Relaxed structures: LaCuHf2N4

In LaCuHf2N4, one N atom in 16 (next to 4 Hf) was replaced by P, S or As. All runs used one cell of 32 atoms, in which the atoms and the lattice relaxed.

LaCuHf2N4 (Cmcm), relaxed in r2SCAN:
{"group": "Cmcm", "cell": {"a": 3.302, "b": 10.955, "c": 11.209}, "sites": [["Cu", "4c", 0, 0.1625, 0.25], ["Hf", "8f", 0, 0.3657, 0.5556], ["La", "4c", 0, 0.1028, 0.75], ["N", "4a", 0, 0, 0], ["N", "4c", 0, 0.4418, 0.75], ["N", "8f", 0, 0.2634, 0.1051]]}

LaCuHf2N4 (started in Cmcm), relaxed in r2SCANh:
{"group": "P2_1/m", "cell": {"a": 3.3, "b": 11.202, "c": 5.712, "beta": 106.78}, "sites": [["Cu", "2e", 0.1627, 0.25, 0.3251], ["Hf", "4f", 0.3654, 0.5558, 0.7311], ["La", "2e", 0.1027, 0.75, 0.2054], ["N", "2a", 0, 0, 0], ["N", "2e", 0.4423, 0.75, 0.8847], ["N", "4f", 0.2632, 0.1047, 0.5265]]}

P substituting for N (next to 4 Hf) in LaCuHf2N4 (Cmcm), 1 in 16, relaxed in r2SCAN:
{"group": "P-1", "cell": {"a": 5.782, "b": 6.732, "c": 11.717, "alpha": 73.47, "beta": 84.62, "gamma": 73.63}, "sites": [["Cu", "2i", 0.3305, 0.2847, 0.2545], ["Cu", "2i", 0.3308, 0.7861, 0.2506], ["Hf", "2i", 0.2695, 0.9532, 0.4449], ["Hf", "2i", 0.2701, 0.6282, 0.0614], ["Hf", "2i", 0.2718, 0.4547, 0.4453], ["Hf", "2i", 0.2995, 0.1496, 0.062], ["La", "2i", 0.1943, 0.0834, 0.7425], ["La", "2i", 0.1992, 0.5774, 0.7528], ["N", "1c", 0, 0.5, 0], ["N", "2i", 0.0013, 0.2489, 0.5025], ["N", "2i", 0.1233, 0.5859, 0.2527], ["N", "2i", 0.1248, 0.0884, 0.2555], ["N", "2i", 0.466, 0.6806, 0.893], ["N", "2i", 0.4711, 0.8278, 0.604], ["N", "2i", 0.4712, 0.1841, 0.8944], ["N", "2i", 0.4726, 0.3293, 0.6045], ["P", "1a", 0, 0, 0]]}

P substituting for N (next to 4 Hf) in LaCuHf2N4 (Cmcm), 1 in 16, relaxed in PBEsol:
{"group": "P-1", "cell": {"a": 5.745, "b": 6.68, "c": 11.621, "alpha": 73.48, "beta": 84.55, "gamma": 73.43}, "sites": [["Cu", "2i", 0.3275, 0.7892, 0.2506], ["Cu", "2i", 0.328, 0.287, 0.2547], ["Hf", "2i", 0.2686, 0.9563, 0.4452], ["Hf", "2i", 0.2703, 0.458, 0.4456], ["Hf", "2i", 0.2716, 0.6297, 0.0618], ["Hf", "2i", 0.2959, 0.1531, 0.0616], ["La", "2i", 0.1982, 0.0809, 0.7435], ["La", "2i", 0.202, 0.5754, 0.7526], ["N", "1c", 0, 0.5, 0], ["N", "2i", 0.0013, 0.2489, 0.5023], ["N", "2i", 0.1214, 0.5882, 0.2529], ["N", "2i", 0.1223, 0.0909, 0.2546], ["N", "2i", 0.4635, 0.6827, 0.8915], ["N", "2i", 0.4697, 0.8286, 0.6051], ["N", "2i", 0.47, 0.1863, 0.8931], ["N", "2i", 0.4714, 0.3297, 0.6058], ["P", "1a", 0, 0, 0]]}

P substituting for N (next to 4 Hf) in LaCuHf2N4 (Cmcm), 1 in 16, relaxed in r2SCANh:
{"group": "P-1", "cell": {"a": 5.775, "b": 6.728, "c": 11.71, "alpha": 73.48, "beta": 84.62, "gamma": 73.61}, "sites": [["Cu", "2i", 0.3306, 0.2851, 0.2545], ["Cu", "2i", 0.331, 0.7867, 0.2505], ["Hf", "2i", 0.2699, 0.9537, 0.4446], ["Hf", "2i", 0.2705, 0.6282, 0.0617], ["Hf", "2i", 0.2721, 0.4552, 0.4451], ["Hf", "2i", 0.2996, 0.1498, 0.0621], ["La", "2i", 0.1937, 0.0836, 0.7425], ["La", "2i", 0.1988, 0.5776, 0.7528], ["N", "1c", 0, 0.5, 0], ["N", "2i", 0.0012, 0.2489, 0.5026], ["N", "2i", 0.1222, 0.5864, 0.2526], ["N", "2i", 0.1235, 0.0889, 0.2556], ["N", "2i", 0.4664, 0.6804, 0.8934], ["N", "2i", 0.4713, 0.8282, 0.6036], ["N", "2i", 0.4717, 0.1841, 0.8948], ["N", "2i", 0.4728, 0.3297, 0.6042], ["P", "1a", 0, 0, 0]]}

P substituting for N (next to 4 Hf) in LaCuHf2N4 (Cmcm), 1 in 16, relaxed in HSE06:
{"group": "P-1", "cell": {"a": 5.771, "b": 6.733, "c": 11.718, "alpha": 73.49, "beta": 84.6, "gamma": 73.58}, "sites": [["Cu", "2i", 0.33, 0.2855, 0.2547], ["Cu", "2i", 0.3302, 0.7874, 0.2504], ["Hf", "2i", 0.2699, 0.9541, 0.4446], ["Hf", "2i", 0.2706, 0.6283, 0.0619], ["Hf", "2i", 0.2719, 0.4556, 0.4452], ["Hf", "2i", 0.2995, 0.1502, 0.0621], ["La", "2i", 0.1937, 0.0837, 0.7426], ["La", "2i", 0.1992, 0.5776, 0.753], ["N", "1c", 0, 0.5, 0], ["N", "2i", 0.0013, 0.249, 0.5028], ["N", "2i", 0.1192, 0.5873, 0.2525], ["N", "2i", 0.1205, 0.0899, 0.2556], ["N", "2i", 0.4663, 0.6804, 0.8936], ["N", "2i", 0.4711, 0.8286, 0.6034], ["N", "2i", 0.4715, 0.1842, 0.8951], ["N", "2i", 0.4726, 0.3299, 0.604], ["P", "1a", 0, 0, 0]]}

S substituting for N (next to 4 Hf) in LaCuHf2N4 (Cmcm), 1 in 16, relaxed in r2SCAN:
{"group": "P-1", "cell": {"a": 5.762, "b": 6.73, "c": 11.71, "alpha": 73.49, "beta": 84.68, "gamma": 73.2}, "sites": [["Cu", "2i", 0.3302, 0.2864, 0.2553], ["Cu", "2i", 0.331, 0.791, 0.2499], ["Hf", "2i", 0.267, 0.958, 0.4459], ["Hf", "2i", 0.2706, 0.4592, 0.4464], ["Hf", "2i", 0.2727, 0.6264, 0.0644], ["Hf", "2i", 0.2978, 0.157, 0.0613], ["La", "2i", 0.1994, 0.0828, 0.7371], ["La", "2i", 0.202, 0.575, 0.7514], ["N", "1c", 0, 0.5, 0], ["N", "2i", 0.0025, 0.2483, 0.5031], ["N", "2i", 0.1237, 0.0917, 0.253], ["N", "2i", 0.1249, 0.5903, 0.2501], ["N", "2i", 0.4643, 0.6838, 0.8933], ["N", "2i", 0.4651, 0.8302, 0.6052], ["N", "2i", 0.4668, 0.1856, 0.8942], ["N", "2i", 0.4672, 0.3315, 0.6057], ["S", "1a", 0, 0, 0]]}

S substituting for N (next to 4 Hf) in LaCuHf2N4 (Cmcm), 1 in 16, relaxed in PBEsol:
{"group": "P-1", "cell": {"a": 5.722, "b": 6.679, "c": 11.62, "alpha": 73.45, "beta": 84.65, "gamma": 73.16}, "sites": [["Cu", "2i", 0.3285, 0.2875, 0.2551], ["Cu", "2i", 0.3286, 0.792, 0.2499], ["Hf", "2i", 0.2664, 0.9585, 0.4459], ["Hf", "2i", 0.2693, 0.4599, 0.4464], ["Hf", "2i", 0.2736, 0.628, 0.0641], ["Hf", "2i", 0.2948, 0.1588, 0.061], ["La", "2i", 0.202, 0.0814, 0.7383], ["La", "2i", 0.2039, 0.5741, 0.7512], ["N", "1c", 0, 0.5, 0], ["N", "2i", 0.0024, 0.2484, 0.5029], ["N", "2i", 0.1214, 0.0928, 0.2525], ["N", "2i", 0.1227, 0.5912, 0.2506], ["N", "2i", 0.4618, 0.6854, 0.8919], ["N", "2i", 0.4643, 0.83, 0.6062], ["N", "2i", 0.4654, 0.1873, 0.8929], ["N", "2i", 0.4666, 0.3308, 0.6069], ["S", "1a", 0, 0, 0]]}

S substituting for N (next to 4 Hf) in LaCuHf2N4 (Cmcm), 1 in 16, relaxed in HSE06:
{"group": "P-1", "cell": {"a": 5.748, "b": 6.731, "c": 11.707, "alpha": 73.49, "beta": 84.64, "gamma": 73.15}, "sites": [["Cu", "2i", 0.3293, 0.2865, 0.2555], ["Cu", "2i", 0.3296, 0.7916, 0.2497], ["Hf", "2i", 0.2668, 0.9582, 0.4456], ["Hf", "2i", 0.2706, 0.4594, 0.4462], ["Hf", "2i", 0.2724, 0.6265, 0.0647], ["Hf", "2i", 0.2975, 0.1572, 0.0614], ["La", "2i", 0.2002, 0.0828, 0.7368], ["La", "2i", 0.2033, 0.5747, 0.7515], ["N", "1c", 0, 0.5, 0], ["N", "2i", 0.0028, 0.2482, 0.5034], ["N", "2i", 0.1199, 0.0928, 0.253], ["N", "2i", 0.1213, 0.5912, 0.2498], ["N", "2i", 0.4641, 0.6835, 0.8938], ["N", "2i", 0.4643, 0.8306, 0.6048], ["N", "2i", 0.4661, 0.1856, 0.8947], ["N", "2i", 0.4664, 0.332, 0.6054], ["S", "1a", 0, 0, 0]]}

As substituting for N (next to 4 Hf) in LaCuHf2N4 (Cmcm), 1 in 16, relaxed in r2SCAN:
{"group": "P-1", "cell": {"a": 5.792, "b": 6.764, "c": 11.732, "alpha": 73.43, "beta": 84.52, "gamma": 73.93}, "sites": [["As", "1a", 0, 0, 0], ["Cu", "2i", 0.3319, 0.2813, 0.2555], ["Cu", "2i", 0.3332, 0.781, 0.2507], ["Hf", "2i", 0.2679, 0.6217, 0.0617], ["Hf", "2i", 0.2698, 0.948, 0.4449], ["Hf", "2i", 0.2727, 0.4505, 0.4452], ["Hf", "2i", 0.309, 0.1443, 0.0646], ["La", "2i", 0.1911, 0.0875, 0.7394], ["La", "2i", 0.198, 0.5793, 0.754], ["N", "1c", 0, 0.5, 0], ["N", "2i", 0.0017, 0.2487, 0.5035], ["N", "2i", 0.1247, 0.5821, 0.253], ["N", "2i", 0.1277, 0.0848, 0.2566], ["N", "2i", 0.4643, 0.679, 0.8927], ["N", "2i", 0.4696, 0.1827, 0.8942], ["N", "2i", 0.4699, 0.8264, 0.6038], ["N", "2i", 0.4725, 0.3286, 0.6042]]}

As substituting for N (next to 4 Hf) in LaCuHf2N4 (Cmcm), 1 in 16, relaxed in PBEsol:
{"group": "P-1", "cell": {"a": 5.756, "b": 6.709, "c": 11.636, "alpha": 73.51, "beta": 84.39, "gamma": 73.61}, "sites": [["As", "1a", 0, 0, 0], ["Cu", "2i", 0.3296, 0.2846, 0.2558], ["Cu", "2i", 0.3299, 0.7856, 0.2509], ["Hf", "2i", 0.2687, 0.954, 0.4453], ["Hf", "2i", 0.2701, 0.6235, 0.0624], ["Hf", "2i", 0.2715, 0.4562, 0.4456], ["Hf", "2i", 0.3051, 0.1484, 0.0641], ["La", "2i", 0.195, 0.0845, 0.7397], ["La", "2i", 0.2006, 0.5762, 0.7543], ["N", "1c", 0, 0.5, 0], ["N", "2i", 0.0022, 0.2478, 0.5035], ["N", "2i", 0.1228, 0.5852, 0.2534], ["N", "2i", 0.1251, 0.0884, 0.2557], ["N", "2i", 0.4616, 0.681, 0.8911], ["N", "2i", 0.4689, 0.8281, 0.6048], ["N", "2i", 0.4691, 0.1851, 0.8931], ["N", "2i", 0.4711, 0.3298, 0.6055]]}

As substituting for N (next to 4 Hf) in LaCuHf2N4 (Cmcm), 1 in 16, relaxed in r2SCANh:
{"group": "P-1", "cell": {"a": 5.785, "b": 6.761, "c": 11.723, "alpha": 73.46, "beta": 84.52, "gamma": 73.91}, "sites": [["As", "1a", 0, 0, 0], ["Cu", "2i", 0.3321, 0.282, 0.2555], ["Cu", "2i", 0.3332, 0.7819, 0.2507], ["Hf", "2i", 0.2682, 0.6219, 0.062], ["Hf", "2i", 0.2701, 0.9489, 0.4446], ["Hf", "2i", 0.2729, 0.4513, 0.445], ["Hf", "2i", 0.309, 0.1445, 0.0647], ["La", "2i", 0.1906, 0.0878, 0.7395], ["La", "2i", 0.1977, 0.5796, 0.754], ["N", "1c", 0, 0.5, 0], ["N", "2i", 0.0016, 0.2488, 0.5036], ["N", "2i", 0.1235, 0.5826, 0.2529], ["N", "2i", 0.1264, 0.0854, 0.2567], ["N", "2i", 0.4648, 0.6788, 0.8931], ["N", "2i", 0.4701, 0.1827, 0.8947], ["N", "2i", 0.4702, 0.8271, 0.6035], ["N", "2i", 0.4726, 0.3291, 0.6039]]}

As substituting for N (next to 4 Hf) in LaCuHf2N4 (Cmcm), 1 in 16, relaxed in HSE06:
{"group": "P-1", "cell": {"a": 5.782, "b": 6.766, "c": 11.732, "alpha": 73.47, "beta": 84.5, "gamma": 73.88}, "sites": [["As", "1a", 0, 0, 0], ["Cu", "2i", 0.3315, 0.2824, 0.2557], ["Cu", "2i", 0.3324, 0.7826, 0.2505], ["Hf", "2i", 0.2682, 0.6219, 0.0622], ["Hf", "2i", 0.2703, 0.9491, 0.4446], ["Hf", "2i", 0.2728, 0.4517, 0.4451], ["Hf", "2i", 0.309, 0.1449, 0.0646], ["La", "2i", 0.1904, 0.0883, 0.7393], ["La", "2i", 0.1979, 0.5798, 0.7543], ["N", "1c", 0, 0.5, 0], ["N", "2i", 0.0017, 0.2489, 0.5039], ["N", "2i", 0.1205, 0.5835, 0.2529], ["N", "2i", 0.1234, 0.0864, 0.2568], ["N", "2i", 0.4646, 0.6787, 0.8933], ["N", "2i", 0.4699, 0.1827, 0.895], ["N", "2i", 0.47, 0.8275, 0.6032], ["N", "2i", 0.4725, 0.3293, 0.6037]]}
